Relaxed structures: TaMo3Se7Te

One point defect at a time was put into TaMo3Se7Te: Se vacancy (site 2 of 7); Mo vacancy (site 3 of 3); O interstitial. The perfect cell has 36 atoms. Its lattice was held, and the atoms relaxed.

TaMo3Se7Te (P3m1), relaxed in r2SCAN+rVV10:
{"group": "P3m1", "cell": {"a": 3.372, "c": 26.261}, "sites": [["Mo", "1a", 0, 0, 0.1266], ["Mo", "1c", "2/3", "1/3", 0.373], ["Mo", "1c", "2/3", "1/3", 0.8828], ["Se", "1a", 0, 0, 0.3108], ["Se", "1a", 0, 0, 0.4353], ["Se", "1a", 0, 0, 0.9443], ["Se", "1c", "2/3", "1/3", 0.0644], ["Se", "1c", "2/3", "1/3", 0.1889], ["Se", "1c", "2/3", "1/3", 0.5566], ["Se", "1c", "2/3", "1/3", 0.6851], ["Ta", "1a", 0, 0, 0.6208], ["Te", "1a", 0, 0, 0.8113]]}

A neutral Se vacancy (site 2 of 7) in TaMo3Se7Te (P3m1), 36-atom cell, relaxed in r2SCAN+rVV10:
{"group": "P31m", "cell": {"a": 5.841, "c": 26.261}, "sites": [["Mo", "1a", 0, 0, 0.3719], ["Mo", "1a", 0, 0, 0.8837], ["Mo", "2b", "1/3", "2/3", 0.3721], ["Mo", "2b", "1/3", "2/3", 0.8833], ["Mo", "3c", 0, 0.3333, 0.1269], ["Se", "1a", 0, 0, 0.0647], ["Se", "1a", 0, 0, 0.1891], ["Se", "1a", 0, 0, 0.5769], ["Se", "2b", "1/3", "2/3", 0.0647], ["Se", "2b", "1/3", "2/3", 0.1891], ["Se", "2b", "1/3", "2/3", 0.55], ["Se", "2b", "1/3", "2/3", 0.6862], ["Se", "3c", 0, 0.3325, 0.4342], ["Se", "3c", 0, 0.3337, 0.3098], ["Se", "3c", 0, 0.3338, 0.945], ["Ta", "3c", 0, 0.3826, 0.6177], ["Te", "3c", 0, 0.3323, 0.8121]]}

A neutral Se vacancy (site 2 of 7) in TaMo3Se7Te (P3m1), 36-atom cell, relaxed in rVV10:
{"group": "P31m", "cell": {"a": 5.93, "c": 26.344}, "sites": [["Mo", "1a", 0, 0, 0.3714], ["Mo", "1a", 0, 0, 0.8839], ["Mo", "2b", "1/3", "2/3", 0.3717], ["Mo", "2b", "1/3", "2/3", 0.8834], ["Mo", "3c", 0, "1/3", 0.1268], ["Se", "1a", 0, 0, 0.0637], ["Se", "1a", 0, 0, 0.1899], ["Se", "1a", 0, 0, 0.58], ["Se", "2b", "1/3", "2/3", 0.0637], ["Se", "2b", "1/3", "2/3", 0.1899], ["Se", "2b", "1/3", "2/3", 0.5485], ["Se", "2b", "1/3", "2/3", 0.6879], ["Se", "3c", 0, 0.3324, 0.4347], ["Se", "3c", 0, 0.3337, 0.3085], ["Se", "3c", 0, 0.3339, 0.946], ["Ta", "3c", 0, 0.3893, 0.6179], ["Te", "3c", 0, 0.332, 0.8112]]}

A neutral Mo vacancy (site 3 of 3) in TaMo3Se7Te (P3m1), 36-atom cell, relaxed in r2SCAN+rVV10:
{"group": "P31m", "cell": {"a": 5.841, "c": 26.261}, "sites": [["Mo", "1a", 0, 0, 0.8835], ["Mo", "2b", "1/3", "2/3", 0.3691], ["Mo", "2b", "1/3", "2/3", 0.8834], ["Mo", "3c", 0, 0.3337, 0.1288], ["Se", "1a", 0, 0, 0.0666], ["Se", "1a", 0, 0, 0.1908], ["Se", "1a", 0, 0, 0.5551], ["Se", "1a", 0, 0, 0.6836], ["Se", "2b", "1/3", "2/3", 0.0665], ["Se", "2b", "1/3", "2/3", 0.1912], ["Se", "2b", "1/3", "2/3", 0.5552], ["Se", "2b", "1/3", "2/3", 0.6839], ["Se", "3c", 0, 0.3334, 0.9449], ["Se", "3c", 0, 0.3366, 0.3103], ["Se", "3c", 0, 0.3646, 0.4344], ["Ta", "3c", 0, 0.3339, 0.6193], ["Te", "3c", 0, 0.3333, 0.8119]]}

A neutral Mo vacancy (site 3 of 3) in TaMo3Se7Te (P3m1), 36-atom cell, relaxed in rVV10:
{"group": "P31m", "cell": {"a": 5.93, "c": 26.344}, "sites": [["Mo", "1a", 0, 0, 0.8836], ["Mo", "2b", "1/3", "2/3", 0.3707], ["Mo", "2b", "1/3", "2/3", 0.8835], ["Mo", "3c", 0, 0.3337, 0.1283], ["Se", "1a", 0, 0, 0.0653], ["Se", "1a", 0, 0, 0.1914], ["Se", "1a", 0, 0, 0.5541], ["Se", "1a", 0, 0, 0.6844], ["Se", "2b", "1/3", "2/3", 0.0652], ["Se", "2b", "1/3", "2/3", 0.1917], ["Se", "2b", "1/3", "2/3", 0.5541], ["Se", "2b", "1/3", "2/3", 0.6847], ["Se", "3c", 0, 0.3334, 0.9458], ["Se", "3c", 0, 0.3377, 0.3099], ["Se", "3c", 0, 0.3516, 0.4353], ["Ta", "3c", 0, 0.3339, 0.6192], ["Te", "3c", 0, 0.3333, 0.811]]}

A neutral O interstitial in TaMo3Se7Te (P3m1), 36-atom cell, relaxed in r2SCAN+rVV10 (doubtful: the cells may differ in a second way, such as a distortion that only some of them made, so their differences needn't come from the stated change):
37
Lattice="-5.0582 -2.9204 0 0 5.8407 0 0 0 -26.2613" pbc="T T T"
Se -2.56 0.49 -25.303
Se -4.246 -2.431 -25.074
Se -0.874 3.41 -25.074
Mo -2.56 -1.327 -23.533
Mo -4.134 1.398 -23.532
Mo -0.987 1.398 -23.532
O -2.56 0.49 -22.499
Te -4.246 -2.43 -21.64
Te -0.875 3.411 -21.64
Te -2.555 0.483 -20.029
Se -4.229 3.375 -17.66
Se -0.855 3.376 -17.66
Se -2.544 0.459 -17.518
Ta -4.278 -0.554 -15.936
Ta -2.54 2.469 -15.936
Ta -0.809 5.291 -15.936
Se -2.543 0.457 -14.32
Se -4.23 3.374 -14.245
Se -0.854 3.375 -14.245
Se -4.232 -0.506 -11.312
Se -2.548 2.41 -11.312
Se -0.865 5.334 -11.312
Mo -2.548 0.466 -9.681
Mo -4.234 3.386 -9.684
Mo -0.862 3.386 -9.684
Se -4.236 -0.508 -8.06
Se -2.548 2.414 -8.06
Se -0.861 5.333 -8.06
Se -2.556 -1.463 -5.127
Se -4.24 1.454 -5.127
Se -0.872 1.454 -5.127
Mo -4.242 -2.439 -3.507
Mo -2.556 0.482 -3.499
Mo -0.87 3.402 -3.507
Se -2.556 -1.472 -1.874
Se -4.249 1.459 -1.875
Se -0.864 1.459 -1.874

A neutral O interstitial in TaMo3Se7Te (P3m1), 36-atom cell, relaxed in rVV10 (doubtful: the cells may differ in a second way, such as a distortion that only some of them made, so their differences needn't come from the stated change):
37
Lattice="-5.1357 -2.9651 0 0 5.9301 0 0 0 -26.3439" pbc="T T T"
Se -2.599 0.498 -25.424
Se -4.311 -2.468 -25.192
Se -0.887 3.462 -25.192
Mo -2.599 -1.35 -23.625
Mo -4.199 1.421 -23.624
Mo -0.999 1.421 -23.624
O -2.599 0.497 -22.584
Te -4.311 -2.467 -21.696
Te -0.888 3.463 -21.696
Te -2.595 0.489 -20.118
Se -4.294 3.428 -17.729
Se -0.87 3.428 -17.729
Se -2.583 0.465 -17.562
Ta -4.352 -0.562 -15.971
Ta -2.581 2.511 -15.97
Ta -0.812 5.37 -15.971
Se -2.582 0.463 -14.328
Se -4.294 3.428 -14.248
Se -0.869 3.428 -14.248
Se -4.297 -0.512 -11.349
Se -2.588 2.448 -11.349
Se -0.879 5.418 -11.349
Mo -2.588 0.474 -9.689
Mo -4.3 3.44 -9.694
Mo -0.876 3.44 -9.694
Se -4.301 -0.514 -8.044
Se -2.588 2.453 -8.044
Se -0.875 5.416 -8.044
Se -2.594 -1.487 -5.18
Se -4.304 1.474 -5.18
Se -0.885 1.474 -5.18
Mo -4.306 -2.478 -3.535
Mo -2.594 0.487 -3.526
Mo -0.883 3.452 -3.535
Se -2.595 -1.498 -1.875
Se -4.314 1.48 -1.875
Se -0.875 1.48 -1.875
